Relaxed structures: CaMnF6

The crystal structure of CaMnF6 was changed from R-3 to C2/m or P312. The composition was held, and the atoms and the lattice relaxed within each structure's symmetry.

CaMnF6 (R-3), spin-polarized, relaxed in r2SCAN (VASP):
{"group": "R-3", "cell": {"a": 5.142, "c": 14.266}, "sites": [["Ca", "3a", 0, 0, 0], ["F", "18f", 0.0001, 0.7135, 0.4262], ["Mn", "3b", 0, 0, 0.5]]}

CaMnF6 (R-3), spin-polarized, relaxed in PBEsol (GPAW):
{"group": "R-3", "cell": {"a": 5.303, "c": 14.143}, "sites": [["Ca", "3a", 0, 0, 0], ["F", "18f", 0.0253, 0.2909, 0.5744], ["Mn", "3b", 0, 0, 0.5]]}

CaMnF6 (R-3), spin-polarized, relaxed in WC (Quantum ESPRESSO):
{"group": "R-3", "cell": {"a": 5.459, "c": 14.026}, "sites": [["Ca", "3a", 0, 0, 0], ["F", "18f", 0.0405, 0.6143, 0.2412], ["Mn", "3b", 0, 0, 0.5]]}

CaMnF6 (R-3), spin-polarized, relaxed in OFR2 (VASP):
{"group": "R-3", "cell": {"a": 5.088, "c": 14.203}, "sites": [["Ca", "3a", 0, 0, 0], ["F", "18f", 0.0046, "7/24", 0.4259], ["Mn", "3b", 0, 0, 0.5]]}

CaMnF6 (R-3), spin-polarized, relaxed in HSE06 (VASP) (doubtful: it relaxed to a cell whose proportions differ from the given one's by over 8%):
{"group": "R-3", "cell": {"a": 5.502, "c": 14.099}, "sites": [["Ca", "3a", 0, 0, 0], ["F", "18f", 0.0422, 0.6111, 0.2406], ["Mn", "3b", 0, 0, 0.5]]}

CaMnF6 (R-3), spin-polarized, relaxed in revPBE0 (VASP) (doubtful: it relaxed to a cell whose proportions differ from the given one's by over 8%):
{"group": "R-3", "cell": {"a": 5.652, "c": 14.192}, "sites": [["Ca", "3a", 0, 0, 0], ["F", "18f", 0.0414, 0.5882, 0.2405], ["Mn", "3b", 0, 0, 0.5]]}

CaMnF6 (R-3), spin-polarized, relaxed in PBEsol+U (SIESTA):
{"group": "R-3", "cell": {"a": 4.973, "c": 14.251}, "sites": [["Ca", "3a", 0, 0, 0], ["F", "18f", 0.0242, 0.3087, 0.4259], ["Mn", "3b", 0, 0, 0.5]]}

CaMnF6 (C2/m), spin-polarized, relaxed in PBEsol (GPAW):
{"group": "C2/m", "cell": {"a": 9.521, "b": 5.721, "c": 5.507, "beta": 125.1}, "sites": [["Ca", "2a", 0, 0, 0], ["F", "4i", 0.2209, 0.5, 0.6141], ["F", "8j", 0.0529, 0.276, 0.7732], ["Mn", "2d", 0, 0.5, 0.5]]}

CaMnF6 (P312), spin-polarized, relaxed in WC (Quantum ESPRESSO):
{"group": "P312", "cell": {"a": 5.117, "c": 4.823}, "sites": [["Ca", "1a", 0, 0, 0], ["F", "6l", 0.0482, 0.3767, 0.2809], ["Mn", "1d", "1/3", "2/3", 0.5]]}

CaMnF6 (P312), spin-polarized, relaxed in OFR2 (VASP):
{"group": "P312", "cell": {"a": 5.035, "c": 4.836}, "sites": [["Ca", "1a", 0, 0, 0], ["F", "6l", 0.0405, 0.3754, 0.2816], ["Mn", "1d", "1/3", "2/3", 0.5]]}

CaMnF6 (P312), spin-polarized, relaxed in HSE06 (VASP):
{"group": "P312", "cell": {"a": 5.139, "c": 4.859}, "sites": [["Ca", "1a", 0, 0, 0], ["F", "6l", 0.0504, 0.3786, 0.2829], ["Mn", "1d", "1/3", "2/3", 0.5]]}

CaMnF6 (P312), spin-polarized, relaxed in revPBE0 (VASP):
{"group": "P312", "cell": {"a": 5.213, "c": 4.893}, "sites": [["Ca", "1a", 0, 0, 0], ["F", "6l", 0.0543, 0.3802, 0.2833], ["Mn", "1d", "1/3", "2/3", 0.5]]}

CaMnF6 (P312), spin-polarized, relaxed in PBEsol+U (SIESTA):
{"group": "P312", "cell": {"a": 4.968, "c": 4.872}, "sites": [["Ca", "1a", 0, 0, 0], ["F", "6l", 0.0319, 0.3735, 0.2827], ["Mn", "1d", "1/3", "2/3", 0.5]]}
